Relaxed structures from a DFT study of Cu on B's site in BP (F-43m)

They can include metastable forms and reference structures, such as a clean host or a free molecule. Learned potentials proposed many of the starting structures, and made any amorphous part.

A periodic cell (B26CuP27, charge -2), relaxed in r2SCAN:
54
Lattice="-6.8043 0 6.8043 0 6.8043 6.8043 -6.8043 6.8043 0" pbc="T T T"
P -3.402 3.403 3.393
P -5.673 5.675 3.384
P -7.935 7.936 3.384
B -9.074 4.534 4.543
B -4.539 4.541 4.54
B -6.804 6.806 4.539
B -9.069 9.069 4.54
B -4.533 9.077 4.543
P -5.668 3.393 5.667
P -7.939 5.671 5.668
P -3.389 5.671 5.666
P -10.218 7.94 5.666
P -5.669 7.94 5.668
P -7.939 10.217 5.666
B -6.802 4.534 6.81
B -9.076 6.807 6.81
B -4.531 6.804 6.81
B -11.321 9.096 6.835
B -6.806 9.077 6.81
B -9.091 11.319 6.834
P -7.933 3.388 7.932
P -10.222 5.676 7.932
P -5.667 5.67 7.939
P -7.94 7.941 7.939
P -3.385 7.935 7.933
P -10.205 10.208 7.919
P -5.674 10.223 7.932
P -12.409 8.009 8.007
P -8.003 12.405 8.007
B -9.066 4.543 9.069
B -11.328 6.828 9.093
B -6.804 6.806 9.082
B -13.587 9.086 9.091
B -9.075 9.075 9.084
B -4.541 9.068 9.068
B -11.336 11.339 9.085
B -6.825 11.329 9.091
B -9.083 13.588 9.093
P -7.937 5.671 10.216
P -10.205 7.923 10.207
P -5.669 7.939 10.216
P -12.49 10.21 10.206
P -7.922 10.206 10.206
P -10.206 12.492 10.207
B -9.087 6.834 11.33
B -6.83 9.091 11.333
B -13.582 11.324 11.333
B -11.324 13.581 11.331
P -8.013 8.02 12.399
P -12.399 12.396 12.399
P -10.206 10.207 12.486
Cu -6.805 6.805 13.588
B -9.08 9.084 13.589
B -11.331 11.331 13.589

A periodic cell (B26CuP27), relaxed in r2SCAN:
54
Lattice="-6.8043 0 6.8043 0 6.8043 6.8043 -6.8043 6.8043 0" pbc="T T T"
B -4.535 2.27 2.269
B -6.793 4.526 2.292
B -9.075 6.814 2.289
B -4.535 6.797 2.29
B -6.812 9.083 2.293
P -3.398 3.403 3.404
P -5.667 5.668 3.43
P -7.942 7.944 3.428
B -4.53 4.529 4.555
B -6.803 6.808 4.555
B -9.078 9.079 4.558
P -5.689 3.399 5.669
P -7.945 5.663 5.666
P -3.394 5.688 5.668
P -10.215 7.921 5.67
P -5.66 7.948 5.669
P -7.918 10.214 5.667
B -4.562 2.247 6.784
B -6.809 4.539 6.812
B -2.24 4.561 6.784
B -9.071 6.801 6.809
B -4.533 6.81 6.811
B -6.801 9.071 6.811
P -7.942 3.397 7.933
P -10.214 5.671 7.931
P -5.666 5.67 7.936
P -7.941 7.939 7.939
P -3.393 7.945 7.932
P -5.666 10.211 7.93
P -10.206 10.209 7.95
P -12.438 7.987 8.077
P -7.974 12.427 8.08
B -9.072 4.54 9.07
B -4.538 4.537 9.075
B -6.803 6.804 9.07
B -9.072 9.073 9.074
P -7.937 5.673 10.203
P -10.206 7.932 10.205
P -5.672 7.937 10.202
P -12.483 10.204 10.207
P -7.931 10.211 10.204
P -10.205 12.48 10.204
B -9.092 6.821 11.31
B -11.333 9.079 11.337
B -6.82 9.097 11.305
B -13.59 11.321 11.306
B -9.08 11.334 11.339
B -11.319 13.594 11.306
P -8.033 8.05 12.386
P -12.377 12.367 12.387
P -10.207 10.206 12.491
Cu -6.804 6.805 13.54
B -9.089 9.094 13.589
B -11.321 11.322 13.589

A periodic cell (B26CuP27, atomic moments summing to 1.3 μB), relaxed in r2SCAN:
54
Lattice="-6.8043 0 6.8043 0 6.8043 6.8043 -6.8043 6.8043 0" pbc="T T T"
B -2.301 2.304 0.008
B -4.502 4.503 0.007
B -2.276 0.004 2.275
B -4.542 2.262 2.283
B -2.261 4.544 2.283
P -3.402 3.403 3.402
P -5.673 5.675 3.394
P -7.934 7.936 3.394
B -6.819 2.292 4.531
B -9.07 4.539 4.541
B -4.54 4.541 4.538
B -11.32 6.794 4.531
B -6.804 6.805 4.538
B -2.287 6.817 4.531
B -9.068 9.07 4.538
B -4.537 9.072 4.541
B -6.788 11.319 4.531
P -5.676 3.41 5.667
P -7.937 5.673 5.668
P -3.406 5.677 5.667
P -10.201 7.934 5.667
P -5.671 7.938 5.668
P -7.931 10.201 5.666
B -4.52 2.287 6.793
B -6.805 4.542 6.812
B -2.283 4.519 6.792
B -9.069 6.804 6.812
B -4.539 6.807 6.812
B -6.802 9.069 6.812
P -7.94 3.409 7.936
P -10.202 5.669 7.936
P -5.672 5.675 7.94
P -7.935 7.936 7.94
P -3.406 7.942 7.936
P -10.206 10.208 7.939
P -5.667 10.202 7.936
P -12.394 8.025 8.02
P -8.018 12.39 8.02
B -6.805 2.281 9.079
B -4.537 4.538 9.076
B -11.331 6.803 9.079
B -6.804 6.806 9.086
B -9.07 9.072 9.076
B -6.802 11.33 9.079
P -7.93 5.677 10.222
P -10.208 7.938 10.204
P -5.677 7.934 10.222
P -12.477 10.203 10.202
P -7.935 10.212 10.202
P -10.203 12.477 10.204
P -8.067 8.076 12.408
P -12.345 12.339 12.408
P -10.206 10.207 12.477
Cu -6.804 6.805 13.528

A periodic cell (B26CuP27, charge +2), relaxed in r2SCAN:
54
Lattice="-6.8043 0 6.8043 0 6.8043 6.8043 -6.8043 6.8043 0" pbc="T T T"
B -2.317 2.319 0.033
B -4.484 4.487 0.033
B -2.27 0.023 2.251
B -4.543 2.262 2.296
B -2.26 4.545 2.296
B -4.533 6.784 2.252
P -3.402 3.403 3.41
P -5.676 5.678 3.399
P -7.932 7.933 3.399
B -6.812 2.291 4.537
B -9.068 4.542 4.538
B -4.542 4.542 4.529
B -11.323 6.811 4.538
B -6.804 6.805 4.531
B -2.282 6.799 4.541
B -9.066 9.069 4.529
B -4.54 9.068 4.538
B -6.796 11.318 4.536
P -5.681 3.425 5.668
P -7.934 5.677 5.67
P -3.422 5.68 5.67
P -10.186 7.931 5.67
P -5.673 7.934 5.669
P -7.926 10.185 5.668
B -4.521 2.287 6.757
B -6.809 4.548 6.811
B -2.283 4.52 6.756
B -9.063 6.802 6.811
B -4.545 6.808 6.811
B -6.8 9.062 6.811
P -7.944 3.428 7.942
P -10.182 5.665 7.942
P -5.677 5.68 7.942
P -7.931 7.931 7.942
P -3.425 7.947 7.942
P -5.664 10.183 7.942
P -12.371 8.049 8.026
P -10.205 10.208 7.96
P -8.041 12.369 8.025
B -6.82 2.276 9.058
B -4.541 4.541 9.068
B -6.804 6.805 9.088
B -9.067 9.07 9.068
B -6.788 11.336 9.059
P -7.923 5.679 10.228
P -5.684 7.932 10.229
P -10.206 7.955 10.21
P -12.463 10.198 10.204
P -7.95 10.217 10.203
P -10.205 12.46 10.208
P -8.105 8.12 12.43
P -12.304 12.294 12.425
P -10.205 10.206 12.472
Cu -6.799 6.804 13.479

A periodic cell (B26CuP27, charge -1, atomic moments summing to 0.7 μB), relaxed in r2SCAN:
54
Lattice="-6.8043 0 6.8043 0 6.8043 6.8043 -6.8043 6.8043 0" pbc="T T T"
B -6.808 4.525 2.293
B -9.081 6.799 2.292
B -4.527 6.811 2.292
B -6.799 9.086 2.293
P -3.401 3.403 3.4
P -5.67 5.672 3.405
P -7.937 7.939 3.405
B -9.074 4.535 4.541
B -4.535 4.538 4.549
B -6.804 6.806 4.549
B -9.072 9.073 4.549
B -4.533 9.076 4.541
P -5.677 3.395 5.667
P -7.941 5.669 5.671
P -3.391 5.678 5.668
P -10.216 7.932 5.668
P -5.666 7.942 5.671
P -7.93 10.216 5.667
B -6.804 4.535 6.811
B -9.076 6.804 6.811
B -4.531 6.806 6.811
B -11.343 9.074 6.812
B -6.803 9.076 6.811
B -9.069 11.341 6.812
P -7.938 3.393 7.931
P -10.219 5.671 7.932
P -5.669 5.672 7.936
P -7.938 7.939 7.936
P -3.389 7.94 7.932
P -10.206 10.208 7.935
P -5.669 10.218 7.932
P -12.426 7.995 8.045
P -7.986 12.42 8.044
B -9.069 4.541 9.072
B -6.804 6.805 9.078
B -9.071 9.073 9.077
B -4.538 9.07 9.072
B -11.341 11.343 9.078
P -7.936 5.673 10.211
P -10.206 7.931 10.204
P -5.671 7.938 10.211
P -12.483 10.207 10.204
P -7.929 10.208 10.204
P -10.205 12.484 10.204
B -9.092 6.827 11.319
B -6.824 9.096 11.319
B -13.587 11.319 11.319
B -11.319 13.588 11.319
P -8.03 8.04 12.385
P -12.382 12.375 12.385
P -10.206 10.207 12.485
Cu -6.804 6.805 13.55
B -9.086 9.09 13.59
B -11.325 11.325 13.59

A periodic cell (B26CuP27, charge +1, atomic moments summing to 0.6 μB), relaxed in r2SCAN:
54
Lattice="-6.8043 0 6.8043 0 6.8043 6.8043 -6.8043 6.8043 0" pbc="T T T"
B -2.304 2.304 0.007
B -4.503 4.5 0.006
B -2.276 0.014 2.271
B -4.542 2.263 2.28
B -0.013 2.277 2.271
B -6.795 4.527 2.272
B -2.266 4.541 2.281
B -4.533 6.791 2.27
P -3.405 3.402 3.406
P -5.674 5.673 3.41
P -7.939 7.936 3.41
B -9.074 4.536 4.537
B -4.54 4.537 4.54
B -11.323 6.802 4.52
B -6.807 6.804 4.54
B -2.289 6.807 4.521
B -9.072 9.072 4.54
B -4.539 9.072 4.537
P -5.685 3.411 5.667
P -7.942 5.671 5.669
P -3.41 5.681 5.668
P -10.202 7.927 5.668
P -5.672 7.937 5.669
P -7.927 10.198 5.667
B -4.541 2.268 6.769
B -6.81 4.542 6.809
B -2.266 4.537 6.77
B -9.072 6.801 6.809
B -4.541 6.807 6.809
B -6.802 9.067 6.809
P -7.945 3.412 7.937
P -10.201 5.666 7.936
P -5.676 5.675 7.937
P -7.936 7.933 7.937
P -3.411 7.943 7.936
P -5.668 10.197 7.936
P -12.402 8.02 8.049
P -10.208 10.207 7.956
P -8.013 12.395 8.049
B -4.543 4.54 9.069
B -6.806 6.805 9.079
B -9.07 9.069 9.069
P -7.932 5.676 10.216
P -10.207 7.943 10.208
P -5.68 7.934 10.217
P -12.475 10.202 10.204
P -7.942 10.212 10.204
P -10.209 12.469 10.208
B -6.817 9.096 11.323
B -13.599 11.318 11.323
P -8.076 8.086 12.405
P -12.341 12.328 12.404
P -10.208 10.206 12.481
Cu -6.805 6.805 13.506

A periodic cell (B63CuP64), relaxed in r2SCAN:
128
Lattice="-9.0723 0 9.0723 0 9.0723 9.0723 -9.0723 9.0723 0" pbc="T T T"
B -2.235 0.015 2.238
P -3.399 3.398 3.394
P -5.671 5.669 3.398
P -7.931 7.942 3.399
P -10.189 10.213 3.392
B -4.535 0.011 4.53
B -2.266 2.261 4.528
B -4.538 4.53 4.531
B -0.002 4.539 4.535
B -11.333 6.807 4.53
B -6.803 6.805 4.534
B -9.068 9.071 4.532
P -5.676 3.398 5.669
P -7.937 5.673 5.666
P -3.404 5.668 5.664
P -10.204 7.942 5.666
P -5.666 7.943 5.665
P -12.475 10.206 5.668
P -7.934 10.208 5.665
P -10.206 12.469 5.662
B -4.546 2.259 6.804
B -11.343 4.547 6.796
B -6.806 4.537 6.803
B -2.276 4.52 6.795
B -13.613 6.806 6.805
B -9.071 6.806 6.801
B -4.533 6.805 6.8
B -0.006 6.759 6.765
B -11.342 9.069 6.802
B -6.802 9.073 6.8
B -9.072 11.335 6.799
P -7.945 3.404 7.936
P -10.208 5.676 7.933
P -5.668 5.673 7.933
P -12.479 7.941 7.937
P -7.936 7.941 7.933
P -3.394 7.945 7.926
P -10.208 10.206 7.934
P -5.666 10.208 7.931
P -12.482 12.467 7.935
P -7.936 12.467 7.931
P -10.211 14.715 7.926
P -14.76 10.206 7.951
Cu -9.054 0.063 9.047
B -6.781 2.309 9.085
B -9.073 4.543 9.069
B -4.53 4.541 9.066
B -11.343 6.805 9.069
B -6.802 6.806 9.067
B -13.617 9.069 9.072
B -9.073 9.07 9.068
B -4.53 9.071 9.063
B -11.345 11.334 9.069
B -6.801 11.335 9.067
B -9.073 13.594 9.067
B -6.79 15.841 9.069
B -11.346 15.852 9.059
P -10.203 3.405 10.199
P -12.478 5.673 10.202
P -7.938 5.677 10.202
P -14.755 7.943 10.205
P -10.209 7.94 10.202
P -5.667 7.943 10.197
P -12.48 10.206 10.204
P -7.938 10.205 10.2
P -3.388 10.21 10.182
P -14.73 12.496 10.205
P -10.209 12.466 10.203
P -5.665 12.469 10.2
P -12.483 14.727 10.201
P -7.933 14.716 10.205
P -16.919 10.304 10.328
P -10.239 16.875 10.257
B -11.34 4.537 11.333
B -6.801 4.55 11.34
B -13.614 6.806 11.334
B -9.075 6.805 11.336
B -4.531 6.809 11.329
B -11.344 9.071 11.337
B -6.804 9.07 11.335
B -13.609 11.343 11.339
B -9.072 11.335 11.338
B -4.528 11.332 11.332
B -11.338 13.607 11.336
B -6.8 13.594 11.34
B -15.846 9.093 11.374
B -18.123 11.395 11.377
B -9.062 15.844 11.358
P -10.21 5.672 12.469
P -12.481 7.942 12.471
P -7.942 7.942 12.468
P -14.726 10.203 12.489
P -10.21 10.206 12.469
P -5.671 10.207 12.467
P -17.009 12.503 12.492
P -12.475 12.474 12.47
P -7.939 12.469 12.473
P -14.739 14.749 12.47
P -10.203 14.725 12.483
P -12.467 17.003 12.465
B -11.343 6.804 13.602
B -6.811 6.805 13.603
B -13.609 9.083 13.604
B -9.078 9.069 13.604
B -15.873 11.345 13.606
B -11.342 11.343 13.601
B -6.808 11.332 13.61
B -13.607 13.614 13.604
B -9.071 13.613 13.599
P -10.214 7.94 14.736
P -12.492 10.204 14.717
P -7.958 10.21 14.744
P -14.74 12.473 14.738
P -10.208 12.501 14.717
P -17.014 14.718 14.717
P -12.475 14.749 14.737
P -14.75 17.001 14.74
B -11.372 9.093 15.833
B -9.094 11.389 15.836
B -6.833 9.082 15.892
B -13.606 11.343 15.869
B -15.877 13.604 15.871
P -10.311 10.304 16.892
P -16.975 16.85 16.943
P -12.49 12.498 17.004
P -14.731 14.723 17.007
B -11.368 11.385 18.119
B -13.614 13.612 18.14

A periodic cell (B63CuP64, charge +2), relaxed in r2SCAN:
128
Lattice="-9.0723 0 9.0723 0 9.0723 9.0723 -9.0723 9.0723 0" pbc="T T T"
B -4.541 4.542 0.004
B -2.294 0.027 2.29
B -6.805 4.541 2.264
B -2.263 4.521 2.26
B -9.064 6.813 2.28
B -4.526 6.794 2.269
B -6.736 9.061 2.333
B -9.072 11.337 2.286
P -3.401 3.395 3.397
P -5.669 5.668 3.4
P -7.93 7.937 3.424
P -10.204 10.203 3.417
B -4.536 0.023 4.533
B -2.267 2.272 4.54
B -9.068 4.542 4.529
B -4.536 4.531 4.533
B -0.01 4.539 4.536
B -11.339 6.81 4.538
B -6.801 6.796 4.544
B -2.271 6.796 4.525
B -9.069 9.071 4.547
B -4.537 9.065 4.533
B -6.799 11.338 4.54
P -5.672 3.395 5.668
P -7.939 5.663 5.674
P -3.404 5.668 5.665
P -10.204 7.936 5.676
P -5.673 7.936 5.67
P -12.469 10.207 5.673
P -7.936 10.208 5.675
P -10.205 12.475 5.672
B -6.78 0.026 6.774
B -4.529 2.273 6.801
B -6.809 4.521 6.806
B -2.267 4.542 6.802
B -13.604 6.811 6.803
B -9.071 6.799 6.806
B -4.544 6.796 6.799
B -11.336 9.072 6.806
B -6.806 9.07 6.804
B -9.072 11.343 6.805
B -4.545 11.339 6.796
P -7.952 3.379 7.94
P -10.205 5.663 7.935
P -5.679 5.664 7.936
P -12.465 7.937 7.938
P -7.94 7.935 7.937
P -3.423 7.942 7.925
P -14.723 10.202 7.937
P -10.204 10.207 7.939
P -5.678 10.207 7.933
P -12.469 12.475 7.938
P -7.94 12.475 7.936
P -10.202 14.745 7.938
Cu -9.077 0.102 9.064
B -9.073 4.525 9.069
B -4.534 4.539 9.058
B -15.863 6.815 9.081
B -11.335 6.799 9.07
B -6.808 6.799 9.07
B -2.275 6.82 9.053
B -13.596 9.07 9.073
B -9.072 9.071 9.069
B -4.548 9.071 9.067
B -15.858 11.335 9.064
B -11.337 11.343 9.071
B -6.808 11.342 9.069
B -2.3 11.35 9.063
B -9.072 13.616 9.07
P -10.199 3.379 10.191
P -12.466 5.663 10.202
P -7.942 5.663 10.2
P -14.717 7.937 10.212
P -10.205 7.935 10.2
P -5.68 7.938 10.199
P -12.466 10.206 10.205
P -7.942 10.207 10.199
P -3.419 10.204 10.197
P -14.727 12.478 10.216
P -10.205 12.476 10.202
P -5.676 12.475 10.2
P -12.487 14.737 10.212
P -7.941 14.744 10.201
P -10.306 16.931 10.317
P -16.85 10.239 10.366
B -6.804 4.534 11.337
B -9.074 6.798 11.334
B -4.542 6.811 11.335
B -11.338 9.068 11.335
B -6.808 9.073 11.334
B -13.601 11.338 11.341
B -9.072 11.343 11.335
B -4.542 11.344 11.337
B -11.336 13.619 11.334
P -10.207 5.663 12.463
P -12.472 7.935 12.468
P -7.942 7.937 12.46
P -14.706 10.203 12.507
P -10.209 10.207 12.462
P -5.676 10.207 12.465
P -16.998 12.48 12.489
P -12.472 12.478 12.47
P -7.941 12.476 12.466
P -14.744 14.741 12.471
P -10.21 14.736 12.485
P -12.493 16.999 12.489
B -6.807 6.811 13.6
B -9.076 9.071 13.593
B -11.345 11.339 13.596
B -6.806 11.344 13.599
B -13.609 13.614 13.605
P -10.216 7.941 14.717
P -12.511 10.204 14.702
P -7.944 10.206 14.72
P -14.744 12.478 14.742
P -10.216 12.484 14.716
P -17.003 14.736 14.726
P -12.473 14.741 14.741
P -14.724 16.998 14.719
B -11.408 9.07 15.804
B -9.083 11.349 15.84
B -9.085 6.819 15.863
B -15.881 13.618 15.878
B -11.342 13.608 15.871
P -10.364 10.255 16.847
P -16.899 16.934 16.906
P -12.495 12.483 16.995
P -14.73 14.736 17.001

A periodic cell (B63CuP64, charge -1, atomic moments summing to 0.7 μB), relaxed in r2SCAN:
128
Lattice="-9.0723 0 9.0723 0 9.0723 9.0723 -9.0723 9.0723 0" pbc="T T T"
P -3.401 3.401 3.397
P -5.672 5.671 3.398
P -7.937 7.943 3.396
P -10.197 10.209 3.394
B -4.534 0.001 4.532
B -4.537 4.534 4.534
B -6.806 6.805 4.533
B -9.071 9.07 4.534
B -11.338 11.335 4.532
P -5.673 3.4 5.67
P -7.939 5.672 5.668
P -3.401 5.671 5.668
P -10.206 7.939 5.666
P -5.669 7.942 5.667
P -12.475 10.206 5.669
P -7.937 10.207 5.667
P -10.206 12.472 5.667
B -6.808 4.534 6.806
B -9.074 6.803 6.803
B -4.534 6.806 6.805
B -11.341 9.068 6.803
B -6.803 9.072 6.802
B -13.614 11.334 6.806
B -9.071 11.336 6.802
B -11.341 13.602 6.802
B -6.803 13.604 6.801
B -9.064 15.841 6.775
P -7.943 3.399 7.938
P -10.208 5.671 7.935
P -5.67 5.672 7.936
P -12.478 7.939 7.936
P -7.938 7.939 7.934
P -3.396 7.945 7.934
P -14.753 10.206 7.945
P -10.207 10.206 7.935
P -5.667 10.207 7.934
P -12.476 12.472 7.937
P -7.937 12.473 7.934
P -10.206 14.734 7.933
Cu -9.058 0.049 9.053
B -9.073 4.536 9.07
B -11.341 6.803 9.068
B -6.804 6.804 9.071
B -13.612 9.069 9.071
B -9.072 9.07 9.07
B -4.534 9.071 9.069
B -11.341 11.335 9.071
B -6.803 11.336 9.069
B -15.852 11.371 9.089
B -13.603 13.611 9.072
B -9.072 13.6 9.07
B -6.782 15.841 9.062
B -11.354 15.853 9.073
P -10.205 3.4 10.201
P -12.475 5.672 10.202
P -7.938 5.672 10.204
P -14.751 7.942 10.204
P -10.208 7.938 10.204
P -5.669 7.94 10.203
P -12.477 10.206 10.205
P -7.937 10.207 10.204
P -3.395 10.21 10.194
P -14.729 12.493 10.198
P -10.208 12.472 10.205
P -5.669 12.473 10.202
P -12.483 14.733 10.196
P -7.936 14.734 10.204
P -16.918 10.301 10.313
P -10.259 16.907 10.264
B -11.338 4.534 11.335
B -6.802 4.538 11.339
B -13.611 6.806 11.335
B -9.071 6.804 11.338
B -4.534 6.803 11.335
B -11.341 9.072 11.338
B -6.804 9.069 11.338
B -2.265 9.07 11.336
B -13.61 11.34 11.338
B -9.073 11.336 11.339
B -4.533 11.335 11.335
B -11.34 13.607 11.338
B -6.804 13.601 11.338
B -15.849 9.09 11.369
B -18.125 11.377 11.372
B -9.075 15.849 11.356
P -10.206 5.672 12.471
P -12.476 7.942 12.472
P -7.938 7.939 12.473
P -14.729 10.201 12.486
P -10.209 10.208 12.474
P -5.671 10.207 12.471
P -17.016 12.494 12.487
P -12.476 12.475 12.469
P -7.94 12.473 12.473
P -14.742 14.744 12.469
P -10.2 14.732 12.481
P -12.475 17.011 12.473
B -11.338 6.806 13.607
B -6.804 6.8 13.605
B -13.609 9.081 13.606
B -9.073 9.07 13.607
B -15.876 11.34 13.607
B -11.344 11.342 13.604
B -6.808 11.334 13.609
B -18.14 13.608 13.61
B -13.608 13.608 13.605
B -9.076 13.611 13.601
B -11.338 15.874 13.604
P -10.207 7.943 14.744
P -12.49 10.202 14.724
P -7.948 10.208 14.747
P -14.744 12.473 14.739
P -10.203 12.495 14.723
P -17.016 14.727 14.725
P -12.475 14.745 14.738
P -14.739 17.01 14.735
B -11.37 9.092 15.844
B -9.094 11.374 15.843
B -13.609 11.341 15.872
B -11.343 13.612 15.871
B -13.61 15.873 15.875
B -15.876 18.137 15.87
P -10.31 10.303 16.909
P -16.95 16.887 16.943
P -12.49 12.494 17.012
P -14.73 14.727 17.014
B -11.372 11.375 18.121
B -13.612 13.608 18.138

A periodic cell (B63CuP64, charge +1, atomic moments summing to 0.7 μB), relaxed in r2SCAN:
128
Lattice="-9.0723 0 9.0723 0 9.0723 9.0723 -9.0723 9.0723 0" pbc="T T T"
B -4.541 4.541 -0.001
B -2.268 0.022 2.265
B -9.064 6.791 2.283
P -3.399 3.397 3.394
P -5.669 5.668 3.399
P -7.93 7.939 3.41
P -10.197 10.206 3.403
B -4.535 0.018 4.531
B -2.266 2.266 4.533
B -9.069 4.542 4.527
B -4.536 4.53 4.532
B -0.006 4.539 4.536
B -11.336 6.808 4.533
B -6.801 6.8 4.539
B -2.27 6.8 4.528
B -9.068 9.07 4.537
P -5.673 3.397 5.668
P -7.938 5.668 5.669
P -3.403 5.668 5.665
P -10.203 7.939 5.669
P -5.67 7.939 5.667
P -12.471 10.206 5.669
P -7.936 10.207 5.669
P -10.205 12.472 5.667
B -6.803 0.021 6.796
B -4.536 2.266 6.801
B -6.808 4.529 6.804
B -2.27 4.532 6.799
B -13.607 6.809 6.804
B -9.071 6.802 6.803
B -4.539 6.8 6.799
B -11.338 9.071 6.803
B -6.804 9.071 6.802
B -9.072 11.339 6.802
P -7.948 3.391 7.937
P -10.206 5.67 7.934
P -5.674 5.668 7.933
P -12.471 7.939 7.937
P -7.938 7.938 7.934
P -3.409 7.943 7.924
P -14.738 10.205 7.942
P -10.205 10.206 7.936
P -5.672 10.207 7.931
P -12.474 12.471 7.935
P -7.938 12.472 7.934
P -10.206 14.733 7.932
Cu -9.078 0.087 9.06
B -9.072 4.534 9.068
B -4.532 4.539 9.061
B -15.859 6.792 9.075
B -11.339 6.802 9.069
B -6.805 6.802 9.068
B -2.279 6.798 9.058
B -13.604 9.07 9.072
B -9.072 9.071 9.068
B -4.539 9.071 9.064
B -11.34 11.339 9.069
B -6.804 11.339 9.068
B -15.852 11.359 9.074
B -9.072 13.606 9.068
P -10.202 3.39 10.192
P -12.471 5.668 10.202
P -7.94 5.67 10.2
P -14.732 7.938 10.209
P -10.206 7.938 10.201
P -5.674 7.941 10.197
P -12.472 10.206 10.204
P -7.94 10.206 10.2
P -3.404 10.208 10.189
P -14.727 12.487 10.209
P -10.207 12.471 10.202
P -5.67 12.472 10.2
P -12.486 14.731 10.206
P -7.937 14.731 10.203
P -16.874 10.267 10.343
P -10.277 16.9 10.29
B -11.336 4.528 11.332
B -6.803 4.541 11.337
B -13.603 6.799 11.338
B -9.074 6.802 11.335
B -4.538 6.809 11.331
B -11.34 9.069 11.336
B -6.806 9.072 11.334
B -13.604 11.34 11.339
B -9.072 11.339 11.336
B -4.535 11.338 11.333
B -11.337 13.612 11.334
B -6.802 13.604 11.338
B -15.824 9.073 11.389
B -18.136 11.36 11.362
P -10.208 5.668 12.466
P -12.475 7.938 12.47
P -7.942 7.94 12.464
P -14.715 10.203 12.497
P -10.209 10.207 12.465
P -5.674 10.208 12.465
P -17.004 12.489 12.487
P -12.474 12.476 12.469
P -7.94 12.473 12.469
P -14.742 14.744 12.47
P -10.206 14.729 12.483
P -12.481 16.999 12.476
B -6.809 6.809 13.601
B -13.609 9.073 13.604
B -9.076 9.07 13.6
B -15.873 11.34 13.608
B -11.343 11.341 13.598
B -6.806 11.339 13.604
B -13.608 13.614 13.604
P -10.215 7.942 14.728
P -12.503 10.204 14.707
P -7.95 10.208 14.732
P -14.743 12.476 14.739
P -10.211 12.493 14.715
P -17.008 14.73 14.724
P -12.474 14.745 14.738
P -14.736 16.999 14.729
B -11.394 9.082 15.816
B -9.089 11.37 15.835
B -9.081 6.795 15.857
B -13.613 11.341 15.868
B -15.879 13.612 15.874
B -11.342 13.614 15.869
P -10.343 10.283 16.865
P -16.925 16.9 16.93
P -12.494 12.492 16.999
P -14.73 14.73 17.003
B -11.373 11.369 18.123

A periodic cell (B63CuP64, charge -2), relaxed in r2SCAN:
128
Lattice="-9.0723 0 9.0723 0 9.0723 9.0723 -9.0723 9.0723 0" pbc="T T T"
P -3.4 3.398 3.399
P -5.672 5.671 3.4
P -7.94 7.94 3.386
P -10.203 10.203 3.387
B -4.536 4.534 4.536
B -6.81 6.809 4.532
B -9.071 9.072 4.529
B -11.334 11.333 4.532
P -5.672 3.398 5.672
P -7.939 5.666 5.666
P -3.4 5.671 5.672
P -10.205 7.939 5.666
P -5.667 7.938 5.666
P -12.479 10.204 5.665
P -7.939 10.205 5.666
P -10.206 12.478 5.665
B -6.81 4.533 6.809
B -9.073 6.803 6.802
B -4.534 6.809 6.809
B -11.342 9.072 6.802
B -6.803 9.073 6.802
B -13.611 11.333 6.809
B -9.072 11.342 6.802
B -11.334 13.61 6.809
P -7.942 3.388 7.94
P -10.206 5.668 7.938
P -5.667 5.666 7.938
P -12.477 7.939 7.939
P -7.937 7.937 7.937
P -3.388 7.941 7.939
P -14.756 10.203 7.94
P -10.207 10.207 7.937
P -5.668 10.206 7.938
P -12.479 12.478 7.938
P -7.939 12.477 7.939
P -10.204 14.756 7.939
Cu -9.073 0.002 9.069
B -9.072 4.532 9.071
B -11.342 6.803 9.071
B -6.803 6.803 9.072
B -13.614 9.072 9.072
B -9.072 9.072 9.072
B -4.531 9.072 9.07
B -11.342 11.342 9.072
B -6.803 11.342 9.071
B -15.852 11.366 9.095
B -13.608 13.609 9.082
B -9.073 13.615 9.071
B -11.365 15.853 9.095
P -10.203 3.388 10.201
P -12.478 5.666 10.205
P -7.939 5.668 10.205
P -14.756 7.941 10.203
P -10.207 7.936 10.207
P -5.668 7.94 10.204
P -12.477 10.205 10.205
P -7.937 10.207 10.207
P -3.389 10.203 10.201
P -14.73 12.487 10.196
P -10.205 12.477 10.204
P -5.665 12.478 10.204
P -12.486 14.731 10.197
P -7.94 14.756 10.203
P -16.93 10.287 10.284
P -10.285 16.931 10.283
B -11.335 4.532 11.333
B -6.802 4.536 11.34
B -13.612 6.809 11.333
B -9.072 6.802 11.342
B -4.536 6.803 11.34
B -11.342 9.072 11.341
B -6.803 9.072 11.342
B -13.609 11.343 11.34
B -9.073 11.342 11.341
B -4.533 11.334 11.333
B -11.343 13.609 11.34
B -6.81 13.611 11.333
B -15.852 9.098 11.364
B -18.119 11.365 11.363
B -9.097 15.853 11.363
B -11.363 18.12 11.361
P -10.206 5.665 12.477
P -12.478 7.937 12.477
P -7.94 7.939 12.477
P -14.729 10.2 12.486
P -10.206 10.205 12.476
P -5.665 10.205 12.478
P -17.018 12.486 12.485
P -12.474 12.474 12.472
P -7.938 12.478 12.477
P -14.744 14.745 12.471
P -10.2 14.731 12.484
P -12.485 17.019 12.483
B -11.335 6.809 13.611
B -13.61 9.082 13.607
B -9.074 9.072 13.613
B -15.875 11.343 13.607
B -11.343 11.343 13.607
B -6.81 11.334 13.61
B -18.132 13.609 13.608
B -13.609 13.61 13.607
B -9.083 13.61 13.606
B -15.875 15.875 13.608
B -11.342 15.876 13.607
B -13.608 18.131 13.607
P -12.489 10.2 14.727
P -14.744 12.474 14.743
P -10.199 12.488 14.727
P -17.018 14.731 14.73
P -12.473 14.745 14.743
P -14.732 17.019 14.73
P -10.204 7.941 14.755
P -7.942 10.203 14.754
B -11.367 9.099 15.849
B -9.099 11.366 15.849
B -13.609 11.342 15.874
B -15.876 13.609 15.874
B -11.342 13.609 15.873
B -18.12 15.853 15.851
B -13.609 15.876 15.874
B -15.853 18.121 15.851
P -10.288 10.287 16.927
P -16.932 16.932 16.93
P -12.487 12.487 17.016
P -14.732 14.731 17.016
B -11.365 11.365 18.117
B -13.61 13.61 18.131
B -15.853 15.854 18.118
